Relaxed structures: Cs2Ge2Br3I3

Hydrostatic pressure was applied to Cs2Ge2Br3I3. The atoms and the lattice relaxed at each pressure.

Cs2Ge2Br3I3 (Pmmm), at 0.5 GPa, relaxed in PBE (GPAW):
{"group": "Pmmm", "cell": {"a": 5.573, "b": 5.822, "c": 11.931}, "sites": [["Br", "1b", 0.5, 0, 0], ["Br", "1d", 0.5, 0, 0.5], ["Br", "1g", 0, 0.5, 0.5], ["Cs", "2t", 0.5, 0.5, 0.2607], ["Ge", "1a", 0, 0, 0], ["Ge", "1c", 0, 0, 0.5], ["I", "1e", 0, 0.5, 0], ["I", "2q", 0, 0, 0.2515]]}

Cs2Ge2Br3I3 (Pmmm), at 1 GPa, relaxed in PBE (GPAW):
{"group": "Pmmm", "cell": {"a": 5.536, "b": 5.781, "c": 11.843}, "sites": [["Br", "1b", 0.5, 0, 0], ["Br", "1d", 0.5, 0, 0.5], ["Br", "1g", 0, 0.5, 0.5], ["Cs", "2t", 0.5, 0.5, 0.2603], ["Ge", "1a", 0, 0, 0], ["Ge", "1c", 0, 0, 0.5], ["I", "1e", 0, 0.5, 0], ["I", "2q", 0, 0, 0.2514]]}

Cs2Ge2Br3I3 (Pmmm), at 1.5 GPa, relaxed in PBE (GPAW):
{"group": "Pmmm", "cell": {"a": 5.502, "b": 5.743, "c": 11.763}, "sites": [["Br", "1b", 0.5, 0, 0], ["Br", "1d", 0.5, 0, 0.5], ["Br", "1g", 0, 0.5, 0.5], ["Cs", "2t", 0.5, 0.5, 0.2601], ["Ge", "1a", 0, 0, 0], ["Ge", "1c", 0, 0, 0.5], ["I", "1e", 0, 0.5, 0], ["I", "2q", 0, 0, 0.2513]]}
